Monoclinic PtMoSe3Te from first principles

PtMoSe3Te was derived from SnMoSe3Te (Pm; itself made from MoSe2 by substitution) by replacing Sn by Pt.

Method
VASP relaxed the cell in r2SCAN+rVV10, with PBE PAW potentials (Se, Mo_sv, Te, Pt), a 500 eV cutoff, Gaussian smearing of 0.1 eV. That geometry also served for the hybrid HSE06 (VASP). A copy was also relaxed with rev-vdW-DF2 (VASP).

Computing times, on virtual CPUs of a shared Intel Xeon server
Method | k-points | One run
r2SCAN+rVV10 (VASP) | 6×11×7 | 3.7 min on 4 CPUs
rev-vdW-DF2 (VASP) | 6×11×7 | 2.9 min on 2 CPUs
r2SCAN (VASP) | 6×11×7 | 8.8 min on 1 CPU
HSE06 (VASP) | 6×10×6 | 22 min on 16 CPUs
One run is the wall time to compute the 6-atom cell from scratch, at fixed geometry with those k-points, plus any analysis of its bands, orbitals and charges, which differs between methods. HSE06 (VASP) takes its exact exchange from every second k-point along each axis.

A machine-learned potential finds that this structure, once disturbed, distorts and gains at least 8 meV per atom. HSE06 tends to make a metal's bands too wide and its moments too large, so a GGA is often nearer to measurement. The density of states is a broadened average over interpolated bands, and can be 20% or more from the value at the Fermi level itself.

Structure
data_PtMoSe3Te
_symmetry_space_group_name_H-M 'Pm'
_symmetry_Int_Tables_number 6
_cell_length_a 5.962
_cell_length_b 3.462
_cell_length_c 6.911
_cell_angle_alpha 90
_cell_angle_beta 107.33
_cell_angle_gamma 90
loop_
_atom_site_label
_atom_site_fract_x
_atom_site_fract_y
_atom_site_fract_z
Se1 0.4453 0 0.2321
Se2 0.2661 0 0.7782
Se3 0.7153 0.5 0.7309
Mo1 0.7022 0 0.995
Pt1 0.1135 0.5 0.9779
Te1 0.9249 0.5 0.288

Properties
Property | r2SCAN+rVV10 | HSE06 | rev-vdW-DF2
Formation energy (eV/atom) | −0.158 | n/a | −0.136
Volume per atom (Å³) | 22.70 | n/a | 22.15
Density of states at E_F (states/eV per atom) | 0.50 | 0.29 | 0.61

It has no band gap in r2SCAN+rVV10, and the states at the Fermi level are mainly Se p and Mo d. It has none in HSE06 either.